Relaxed structures: H4CuO2F2

In H4CuO2F2, every Cu atom was replaced by Mn or Ni. Each began in the structure of H4CuO2F2, and the atoms and the lattice relaxed within its symmetry.

H4CuO2F2 (C2/m), spin-polarized, relaxed in r2SCAN+rVV10 (VASP):
{"group": "C2/m", "cell": {"a": 6.339, "b": 7.299, "c": 3.209, "beta": 105.93}, "sites": [["Cu", "2a", 0, 0, 0], ["F", "4i", 0.2369, 0, 0.525], ["H", "8j", 0.1066, 0.3386, 0.2076], ["O", "4g", 0, 0.2613, 0]]}

H4CuO2F2 (C2/m), spin-polarized, relaxed in rev-vdW-DF2 (VASP):
{"group": "C2/m", "cell": {"a": 6.59, "b": 7.347, "c": 3.327, "beta": 108.86}, "sites": [["Cu", "2a", 0, 0, 0], ["F", "4i", 0.2372, 0, 0.5284], ["H", "8j", 0.1084, 0.3378, 0.2084], ["O", "4g", 0, 0.2602, 0]]}

H4CuO2F2 (C2/m), spin-polarized, relaxed in LDA+U (Quantum ESPRESSO):
{"group": "C2/m", "cell": {"a": 6.315, "b": 7.156, "c": 3.197, "beta": 106.82}, "sites": [["Cu", "2a", 0, 0, 0], ["F", "4i", 0.2351, 0, 0.5473], ["H", "8j", 0.1139, 0.3437, 0.2115], ["O", "4g", 0, 0.2623, 0]]}

H4MnO2F2 (C2/m), spin-polarized, relaxed in r2SCAN+rVV10 (VASP):
{"group": "C2/m", "cell": {"a": 6.327, "b": 7.773, "c": 3.231, "beta": 101.72}, "sites": [["F", "4i", 0.2281, 0, 0.5797], ["H", "8j", 0.1024, 0.3458, 0.1878], ["Mn", "2a", 0, 0, 0], ["O", "4g", 0, 0.2713, 0]]}

H4MnO2F2 (C2/m), spin-polarized, relaxed in rev-vdW-DF2 (VASP):
{"group": "C2/m", "cell": {"a": 6.54, "b": 7.808, "c": 3.275, "beta": 103.78}, "sites": [["F", "4i", 0.2245, 0, 0.5936], ["H", "8j", 0.1058, 0.3447, 0.1834], ["Mn", "2a", 0, 0, 0], ["O", "4g", 0, 0.2694, 0]]}

H4NiO2F2 (C2/m), spin-polarized, relaxed in r2SCAN+rVV10 (VASP):
{"group": "C2/m", "cell": {"a": 6.176, "b": 7.543, "c": 3.036, "beta": 100.12}, "sites": [["F", "4i", 0.2226, 0, 0.5729], ["H", "8j", 0.1063, 0.3383, 0.1928], ["Ni", "2a", 0, 0, 0], ["O", "4g", 0, 0.2631, 0]]}

H4NiO2F2 (C2/m), spin-polarized, relaxed in rev-vdW-DF2 (VASP):
{"group": "C2/m", "cell": {"a": 6.34, "b": 7.588, "c": 3.084, "beta": 101.77}, "sites": [["F", "4i", 0.2192, 0, 0.5852], ["H", "8j", 0.1088, 0.3377, 0.1898], ["Ni", "2a", 0, 0, 0], ["O", "4g", 0, 0.2622, 0]]}

H4NiO2F2 (C2/m), spin-polarized, relaxed in LDA+U (Quantum ESPRESSO):
{"group": "C2/m", "cell": {"a": 6.188, "b": 7.387, "c": 3.044, "beta": 102.23}, "sites": [["F", "4i", 0.2216, 0, 0.5896], ["H", "8j", 0.1138, 0.3435, 0.1962], ["Ni", "2a", 0, 0, 0], ["O", "4g", 0, 0.2644, 0]]}

H4MnO2F2 (C2/m), held on the lattice of H4CuO2F2, spin-polarized, relaxed in r2SCAN+rVV10 (VASP):
{"group": "C2/m", "cell": {"a": 6.339, "b": 7.298, "c": 3.209, "beta": 105.93}, "sites": [["F", "4i", 0.227, 0, 0.59], ["H", "8j", 0.11, 0.3538, 0.1949], ["Mn", "2a", 0, 0, 0], ["O", "4g", 0, 0.2753, 0]]}

H4MnO2F2 (C2/m), held on the lattice of H4CuO2F2, spin-polarized, relaxed in rev-vdW-DF2 (VASP):
{"group": "C2/m", "cell": {"a": 6.588, "b": 7.346, "c": 3.327, "beta": 108.86}, "sites": [["F", "4i", 0.2201, 0, 0.6088], ["H", "8j", 0.1148, 0.3527, 0.1858], ["Mn", "2a", 0, 0, 0], ["O", "4g", 0, 0.2734, 0]]}
